Relaxed structures: Ba3Zr2SnO9

In Ba3Zr2SnO9 at 4 GPa, every Ba atom was replaced by Sr or Pb. Each began in the structure of Ba3Zr2SnO9, and the atoms and the lattice relaxed at 4 GPa within its symmetry.

Sr3Zr2SnO9 (P4/mmm), at 4 GPa, relaxed in r2SCAN (VASP):
{"group": "P4/mmm", "cell": {"a": 4.099, "c": 12.236}, "sites": [["O", "1a", 0, 0, 0], ["O", "2e", 0, 0.5, 0.5], ["O", "2g", 0, 0, 0.3365], ["O", "4i", 0, 0.5, 0.1674], ["Sn", "1b", 0, 0, 0.5], ["Sr", "1c", 0.5, 0.5, 0], ["Sr", "2h", 0.5, 0.5, 0.3374], ["Zr", "2g", 0, 0, 0.1681]]}

Sr3Zr2SnO9 (P4/mmm), at 4 GPa, relaxed in PBE (VASP):
{"group": "P4/mmm", "cell": {"a": 4.128, "c": 12.312}, "sites": [["O", "1a", 0, 0, 0], ["O", "2e", 0, 0.5, 0.5], ["O", "2g", 0, 0, 0.3359], ["O", "4i", 0, 0.5, 0.167], ["Sn", "1b", 0, 0, 0.5], ["Sr", "1c", 0.5, 0.5, 0], ["Sr", "2h", 0.5, 0.5, 0.3371], ["Zr", "2g", 0, 0, 0.1677]]}

Pb3Zr2SnO9 (P4/mmm), at 4 GPa, relaxed in r2SCAN (VASP):
{"group": "P4/mmm", "cell": {"a": 4.114, "c": 12.266}, "sites": [["O", "1a", 0, 0, 0], ["O", "2e", 0, 0.5, 0.5], ["O", "2g", 0, 0, 0.337], ["O", "4i", 0, 0.5, 0.1674], ["Pb", "1c", 0.5, 0.5, 0], ["Pb", "2h", 0.5, 0.5, 0.3373], ["Sn", "1b", 0, 0, 0.5], ["Zr", "2g", 0, 0, 0.1681]]}

Pb3Zr2SnO9 (P4/mmm), at 4 GPa, relaxed in PBE (VASP):
{"group": "P4/mmm", "cell": {"a": 4.143, "c": 12.341}, "sites": [["O", "1a", 0, 0, 0], ["O", "2e", 0, 0.5, 0.5], ["O", "2g", 0, 0, 0.3363], ["O", "4i", 0, 0.5, 0.167], ["Pb", "1c", 0.5, 0.5, 0], ["Pb", "2h", 0.5, 0.5, 0.337], ["Sn", "1b", 0, 0, 0.5], ["Zr", "2g", 0, 0, 0.1677]]}
